Relaxed structures: MoReTe4

In MoReTe4, every Re atom was replaced by Nb, Hf or W. Each began in the structure of MoReTe4, and the atoms and the lattice relaxed within its symmetry.

MoHfTe4 (P-6m2), held on the lattice of MoReTe4, relaxed in rev-vdW-DF2 (VASP):
{"group": "P-6m2", "cell": {"a": 3.588, "c": 13.719}, "sites": [["Hf", "1d", "1/3", "2/3", 0.5], ["Mo", "1e", "2/3", "1/3", 0], ["Te", "2h", "1/3", "2/3", 0.1301], ["Te", "2i", "2/3", "1/3", 0.358]]}
